Relaxed structures: Ba2CuO3

In Ba2CuO3, one O atom in 15 (next to 1 Cu) was replaced by P, Cl or Se. All runs used one cell of 30 atoms, in which the atoms and the lattice relaxed.

Ba2CuO3 (Immm), relaxed in r2SCAN+D3(BJ)-ATM:
{"group": "Immm", "cell": {"a": 3.785, "b": 4.104, "c": 13.021}, "sites": [["Ba", "4i", 0, 0, 0.3545], ["Cu", "2a", 0, 0, 0], ["O", "2d", 0, 0.5, 0], ["O", "4i", 0, 0, 0.1469]]}

P substituting for O (next to 1 Cu) in Ba2CuO3 (Immm), 1 in 15, relaxed in r2SCAN:
30
Lattice="-7.7311 4.2291 0 5.8004 2.1184 -6.5602 -5.8004 -2.1184 -6.5602" pbc="T T T"
O -3.866 2.115 -13.109
Ba -5.734 1.95 -11.188
Ba -1.997 2.279 -11.188
P 0 0 -11.11
Ba -3.819 -0.032 -8.484
Ba -3.912 4.261 -8.484
O -9.735 2.013 -8.44
O -5.761 2.103 -8.429
O -1.97 2.126 -8.429
O 2.004 2.216 -8.44
Ba 0 0 -8.232
O -1.994 -0.278 -6.553
O -5.782 -0.23 -6.587
Cu -5.782 2.084 -6.571
Cu -1.949 2.145 -6.571
O -5.737 4.507 -6.553
O -1.949 4.459 -6.587
Cu -9.722 2.039 -6.541
Cu 1.991 2.19 -6.541
Ba 0 0 -4.679
Ba -3.763 0.131 -4.659
O -5.841 2.109 -4.687
O -1.891 2.12 -4.687
Ba -3.968 4.098 -4.659
O -9.657 2.089 -4.642
O 1.926 2.141 -4.642
O 0 0 -2.143
Ba -5.83 2.083 -1.899
Ba -1.901 2.146 -1.899
Cu 0 0 -0.171

P substituting for O (next to 1 Cu) in Ba2CuO3 (Immm), 1 in 15, relaxed in PBEsol:
30
Lattice="-7.6628 4.1606 0 5.7509 2.0872 -6.5001 -5.7509 -2.0872 -6.5001" pbc="T T T"
O -3.831 2.08 -12.994
P 0 0 -11.059
Ba -5.667 1.91 -11.084
Ba -1.996 2.251 -11.084
Ba -3.788 -0.03 -8.405
O -9.638 2.005 -8.387
O -5.717 2.046 -8.375
O -1.946 2.115 -8.375
O 1.975 2.156 -8.387
Ba -3.875 4.19 -8.405
Ba 0 0 -8.175
O -5.737 -0.182 -6.466
O -1.972 -0.164 -6.5
Cu -9.639 2.036 -6.484
Cu -5.732 2.047 -6.511
Cu -1.931 2.114 -6.511
Cu 1.976 2.125 -6.484
O -5.69 4.325 -6.5
O -1.926 4.343 -6.466
Ba 0 0 -4.646
Ba -3.717 0.131 -4.599
O -9.585 2.077 -4.581
O -5.788 2.063 -4.622
O -1.874 2.098 -4.622
O 1.922 2.084 -4.581
Ba -3.946 4.029 -4.599
O 0 0 -2.144
Ba -5.768 2.047 -1.876
Ba -1.895 2.114 -1.876
Cu 0 0 -0.206

P substituting for O (next to 1 Cu) in Ba2CuO3 (Immm), 1 in 15, relaxed in HSE06:
30
Lattice="-7.6822 4.3441 0 5.753 2.1565 -6.507 -5.753 -2.1565 -6.507" pbc="T T T"
O -3.841 2.172 -12.986
Ba -5.748 2.021 -11.074
Ba -1.934 2.323 -11.074
P 0 0 -10.955
Ba -3.787 -0.027 -8.421
O -5.721 2.193 -8.361
O -1.961 2.151 -8.361
Ba -3.895 4.371 -8.421
O -9.687 2 -8.343
O 2.005 2.344 -8.343
Ba 0 0 -8.151
O -5.7 -0.318 -6.561
O -1.983 4.662 -6.561
O -1.991 -0.532 -6.503
Cu -9.65 2.003 -6.482
Cu -5.747 2.149 -6.509
Cu -1.935 2.195 -6.509
Cu 1.968 2.341 -6.482
O -5.691 4.877 -6.503
Ba 0 0 -4.653
Ba -3.768 0.142 -4.658
Ba -3.914 4.202 -4.658
O -9.565 2.081 -4.624
O -1.887 2.141 -4.633
O -5.795 2.203 -4.633
O 1.883 2.263 -4.624
O 0 0 -2.181
Ba -5.832 2.159 -1.896
Ba -1.85 2.185 -1.896
Cu 0 0 -0.155

Cl substituting for O (next to 1 Cu) in Ba2CuO3 (Immm), 1 in 15, relaxed in r2SCAN:
30
Lattice="-7.5794 4.2548 0 5.6915 2.1404 -6.5915 -5.6915 -2.1404 -6.5915" pbc="T T T"
O -3.79 2.127 -13.178
Ba -5.594 1.916 -11.276
Ba -1.986 2.339 -11.276
Cl 0 0 -11.228
Ba -3.754 -0.002 -8.507
O -5.686 2.113 -8.548
O -1.894 2.142 -8.548
O 1.917 2.092 -8.494
O -9.496 2.163 -8.494
Ba -3.825 4.257 -8.507
Ba 0 0 -8.255
O -5.683 0.138 -6.593
O -1.936 0.224 -6.569
Cu -9.543 2.117 -6.585
Cu -5.669 2.086 -6.599
Cu 1.964 2.138 -6.585
Cu -1.91 2.169 -6.599
O -5.643 4.03 -6.569
O -1.896 4.117 -6.593
Ba 0 0 -4.676
Ba -3.681 0.143 -4.657
O 1.944 2.076 -4.676
O -9.523 2.179 -4.676
Ba -3.898 4.112 -4.657
O -5.694 2.095 -4.638
O -1.885 2.16 -4.638
O 0 0 -2.117
Ba -5.682 2.076 -1.87
Ba -1.898 2.179 -1.87
Cu 0 0 -0.265

Cl substituting for O (next to 1 Cu) in Ba2CuO3 (Immm), 1 in 15, relaxed in PBEsol:
30
Lattice="-7.5325 4.1714 0 5.6542 2.0947 -6.5461 -5.6542 -2.0947 -6.5461" pbc="T T T"
Ba -5.559 1.894 -11.198
Ba -1.974 2.278 -11.198
Cl 0 0 -11.104
Ba -3.734 0.001 -8.453
O -5.652 2.079 -8.494
O -1.881 2.092 -8.494
Ba -3.799 4.17 -8.453
O -9.44 2.107 -8.45
O 1.908 2.065 -8.45
Ba 0 0 -8.19
O -5.647 0.045 -6.557
Cu -5.633 2.048 -6.556
Cu -1.899 2.124 -6.556
O -1.886 4.127 -6.557
O -1.934 0.114 -6.52
Cu -9.486 2.096 -6.54
Cu 1.954 2.075 -6.54
O -5.599 4.057 -6.52
Ba 0 0 -4.641
Ba -3.663 0.139 -4.623
O 1.942 2.05 -4.631
O -9.474 2.122 -4.631
O -5.665 2.055 -4.611
O -1.867 2.117 -4.611
Ba -3.869 4.032 -4.623
O 0 0 -2.115
Ba -5.649 2.037 -1.866
Ba -1.884 2.134 -1.866
Cu 0 0 -0.244
O -3.766 2.086 0.001

Cl substituting for O (next to 1 Cu) in Ba2CuO3 (Immm), 1 in 15, relaxed in HSE06:
30
Lattice="-7.4817 4.4108 0 5.6362 2.251 -6.4857 -5.6362 -2.251 -6.4857" pbc="T T T"
O -3.741 2.205 -12.947
Cl 0 0 -11.103
Ba -5.512 1.922 -11.081
Ba -1.969 2.488 -11.081
Ba -3.701 -0.073 -8.374
O -5.62 2.107 -8.378
O 1.876 2.128 -8.398
O -9.358 2.283 -8.398
O -1.861 2.304 -8.378
Ba -3.781 4.484 -8.374
Ba 0 0 -8.121
O -5.64 0.258 -6.462
O -1.905 0.492 -6.486
Cu -5.596 2.101 -6.492
Cu -9.402 2.162 -6.476
Cu 1.92 2.248 -6.476
Cu -1.885 2.31 -6.492
O -5.577 3.919 -6.486
O -1.842 4.153 -6.462
Ba 0 0 -4.617
Ba -3.626 0.117 -4.583
O -5.585 2.133 -4.586
O 1.854 2.095 -4.556
O -9.336 2.316 -4.556
O -1.897 2.278 -4.586
Ba -3.856 4.293 -4.583
O 0 0 -2.11
Ba -5.577 2.137 -1.819
Ba -1.905 2.274 -1.819
Cu 0 0 -0.294

Se substituting for O (next to 1 Cu) in Ba2CuO3 (Immm), 1 in 15, relaxed in r2SCAN:
30
Lattice="-7.6341 4.3422 0 5.7358 2.1899 -6.5532 -5.7358 -2.1899 -6.5532" pbc="T T T"
O -3.817 2.171 -13.087
Se 0 0 -11.168
Ba -5.663 1.939 -11.176
Ba -1.971 2.403 -11.176
Ba -3.761 -0.031 -8.466
O -5.702 2.149 -8.471
O -1.932 2.193 -8.471
Ba -3.874 4.374 -8.466
O -9.6 2.141 -8.403
O 1.966 2.201 -8.403
Ba 0 0 -8.187
O -5.716 0.282 -6.588
Cu -5.698 2.14 -6.571
Cu -1.936 2.202 -6.571
O -1.918 4.06 -6.588
O -1.966 0.317 -6.54
Cu -9.6 2.054 -6.526
Cu 1.966 2.288 -6.526
O -5.668 4.025 -6.54
Ba 0 0 -4.672
O 1.874 2.115 -4.654
O -9.508 2.227 -4.654
Ba -3.707 0.147 -4.628
O -5.737 2.13 -4.635
O -1.897 2.213 -4.635
Ba -3.927 4.195 -4.628
O 0 0 -2.135
Ba -5.741 2.123 -1.867
Ba -1.893 2.219 -1.867
Cu 0 0 -0.298

Se substituting for O (next to 1 Cu) in Ba2CuO3 (Immm), 1 in 15, relaxed in PBEsol:
30
Lattice="-7.6181 4.1945 0 5.7206 2.1099 -6.5327 -5.7206 -2.1099 -6.5327" pbc="T T T"
O -3.809 2.097 -13.058
Ba -5.627 1.891 -11.155
Ba -1.991 2.304 -11.155
Se 0 0 -11.087
O -5.689 2.091 -8.454
O -1.929 2.103 -8.454
Ba -3.76 -0.018 -8.448
O -9.578 2.076 -8.395
O 1.96 2.118 -8.395
Ba -3.858 4.213 -8.448
Ba 0 0 -8.163
O -5.709 0.159 -6.577
Cu -5.691 2.076 -6.551
Cu -1.927 2.118 -6.551
O -1.909 4.035 -6.577
O -1.969 0.153 -6.513
Cu -9.592 2.07 -6.51
Cu 1.974 2.125 -6.51
O -5.649 4.042 -6.513
Ba 0 0 -4.643
Ba -3.699 0.15 -4.608
O 1.913 2.042 -4.625
O -5.751 2.064 -4.619
O -1.867 2.13 -4.619
O -9.531 2.152 -4.625
Ba -3.919 4.045 -4.608
O 0 0 -2.119
Ba -5.722 2.042 -1.868
Ba -1.896 2.153 -1.868
Cu 0 0 -0.265

Se substituting for O (next to 1 Cu) in Ba2CuO3 (Immm), 1 in 15, relaxed in r2SCAN+D3(BJ)-ATM:
30
Lattice="-7.6146 4.2951 0 5.7203 2.1645 -6.5527 -5.7203 -2.1645 -6.5527" pbc="T T T"
O -3.807 2.148 -13.091
Se 0 0 -11.155
Ba -5.639 1.925 -11.178
Ba -1.976 2.37 -11.178
Ba -3.755 -0.028 -8.47
O -5.686 2.133 -8.471
O -1.928 2.162 -8.471
Ba -3.86 4.323 -8.47
O -9.574 2.122 -8.407
O 1.959 2.173 -8.407
Ba 0 0 -8.189
O -5.705 0.255 -6.59
Cu -5.685 2.122 -6.57
Cu -1.93 2.173 -6.57
O -1.91 4.04 -6.59
O -1.965 0.274 -6.537
Cu -9.582 2.058 -6.527
Cu 1.968 2.237 -6.527
O -5.65 4.021 -6.537
Ba 0 0 -4.668
O 1.889 2.09 -4.652
O -9.503 2.205 -4.652
Ba -3.698 0.147 -4.623
O -5.734 2.11 -4.636
O -1.881 2.185 -4.636
Ba -3.917 4.148 -4.623
O 0 0 -2.128
Ba -5.725 2.097 -1.872
Ba -1.89 2.198 -1.872
Cu 0 0 -0.287

Se substituting for O (next to 1 Cu) in Ba2CuO3 (Immm), 1 in 15, relaxed in HSE06:
30
Lattice="-7.5716 4.4246 0 5.6977 2.2471 -6.5047 -5.6977 -2.2471 -6.5047" pbc="T T T"
O -3.786 2.212 -12.966
Se 0 0 -11.109
Ba -5.64 1.944 -11.079
Ba -1.931 2.481 -11.079
Ba -3.736 -0.067 -8.409
O -5.67 2.168 -8.397
O -1.902 2.257 -8.397
Ba -3.836 4.491 -8.409
O -9.534 2.17 -8.349
O 1.962 2.255 -8.349
Ba 0 0 -8.129
O -5.679 0.355 -6.525
O -1.956 0.415 -6.507
Cu -9.514 2.06 -6.466
Cu -5.648 2.171 -6.524
Cu -1.924 2.253 -6.524
Cu 1.942 2.365 -6.466
O -5.616 4.01 -6.507
O -1.892 4.07 -6.525
Ba 0 0 -4.647
Ba -3.684 0.14 -4.595
O 1.802 2.142 -4.598
O -5.658 2.168 -4.613
O -9.373 2.283 -4.598
O -1.914 2.257 -4.613
Ba -3.888 4.285 -4.595
O 0 0 -2.16
Ba -5.684 2.174 -1.836
Ba -1.887 2.251 -1.836
Cu 0 0 -0.33
